Relaxed structures: B2NP

In B2NP, every P atom was replaced by As or Sb. Each began in the structure of B2NP, and the atoms and the lattice relaxed within its symmetry.

B2NAs (P-3m1), unstable to distortion according to a learned potential, relaxed in rev-vdW-DF2 (VASP):
{"group": "P-3m1", "cell": {"a": 2.595, "c": 6.663}, "sites": [["As", "1b", 0, 0, 0.5], ["B", "2d", "1/3", "2/3", 0.1458], ["N", "1a", 0, 0, 0]]}

B2NSb (P-3m1), unstable to distortion according to a learned potential, relaxed in rev-vdW-DF2 (VASP):
{"group": "P-3m1", "cell": {"a": 2.825, "c": 6.798}, "sites": [["B", "2d", "1/3", "2/3", 0.1417], ["N", "1a", 0, 0, 0], ["Sb", "1b", 0, 0, 0.5]]}

B2NAs (P-3m1), held on the lattice of B2NP, relaxed in rev-vdW-DF2 (VASP):
{"group": "P-3m1", "cell": {"a": 2.639, "c": 5.189}, "sites": [["As", "1b", 0, 0, 0.5], ["B", "2d", "1/3", "2/3", 0.189], ["N", "1a", 0, 0, 0]]}
